Relaxed structures: TaNb2VO10

In TaNb2VO10, every Nb atom was replaced by P, Sb or Bi. Each began in the structure of TaNb2VO10, and the atoms and the lattice relaxed within its symmetry.

TaBi2VO10 (Amm2), held on the lattice of TaNb2VO10, relaxed in PBEsol (VASP):
{"group": "Amm2", "cell": {"a": 7.01, "b": 7.027, "c": 9.256}, "sites": [["Bi", "2b", 0.5, 0, 0.2876], ["Bi", "2b", 0.5, 0, 0.7178], ["O", "2a", 0, 0, 0.9841], ["O", "2b", 0.5, 0, 0.5066], ["O", "4c", 0.1989, 0, 0.6926], ["O", "4c", 0.278, 0, 0.1515], ["O", "4d", 0, 0.2198, 0.3051], ["O", "4e", 0.5, 0.2189, 0.8558], ["Ta", "2a", 0, 0, 0.196], ["V", "2a", 0, 0, 0.798]]}
